Computed properties of Ti4S5Te3 (Pm)

This crystal was derived from Pt4S5Te3 (Pm; itself made from PtS2 by substitution) by replacing Pt by Ti.

VASP relaxed the cell in r2SCAN+D3(BJ), with PBE PAW potentials (S, Ti_sv, Te), a 450 eV cutoff, Gaussian smearing of 0.1 eV. That geometry also served for the hybrid HSE06+D3(BJ) (VASP). A copy was also relaxed with rev-vdW-DF2 (VASP).

Computing times, on virtual CPUs of a shared Intel Xeon server
Method | k-points | One run
r2SCAN+D3(BJ) (VASP) | 5×8×3 | not given
r2SCAN+D3(BJ) (GPAW) | 5×8×3 | 6 min on 8 CPUs
rev-vdW-DF2 (VASP) | 5×8×3 | not given
MS-PBEl (VASP) | 5×8×3 | not given
r2SCAN+rVV10 (VASP) | 5×8×3 | not given
HSE06+D3(BJ) (VASP) | 6×8×4 | not given
One run is the wall time to compute the 12-atom cell from scratch, at fixed geometry with those k-points, plus any analysis of its bands, orbitals and charges, which differs between methods. HSE06+D3(BJ) (VASP) takes its exact exchange from every second k-point along each axis.

The cell's proportions changed by 38% as it relaxed. The formation energy's elemental references include the S8 molecule. HSE06+D3(BJ) tends to make a metal's bands too wide and its moments too large, so a GGA is often nearer to measurement. The density of states is a broadened average over interpolated bands, and can be 20% or more from the value at the Fermi level itself.

The crystal is monoclinic (Pm). Its primitive cell in extended XYZ format, in Å:
12
Lattice="6.1332 0 -0.0447 0 -3.5029 0 0.3367 0 -12.4513" pbc="T T T"
S 1.081 -1.751 -4.784
S 2.224 0 -1.46
S 1.488 -1.751 -11.153
S 4.083 0 -4.753
S 5.127 -1.751 -7.476
Te 2.019 0 -7.95
Te 5.219 -1.751 -1.873
Te 4.629 0 -10.748
Ti 0.282 0 -0.061
Ti 6.086 0 -6.095
Ti 3.097 -1.751 -0.092
Ti 3.146 -1.751 -6.08

Method | Formation energy (eV/atom) | Volume per atom (Å³) | Density of states within 0.4 eV of E_F (states/eV per atom)
r2SCAN+D3(BJ) | −1.303 | 22.29 | 0.35
HSE06+D3(BJ) | n/a | n/a | 0.21
rev-vdW-DF2 | −1.200 | 21.89 | 0.46

It has no band gap in r2SCAN+D3(BJ), and the states at the Fermi level are mainly Ti d. It has none in HSE06+D3(BJ) either.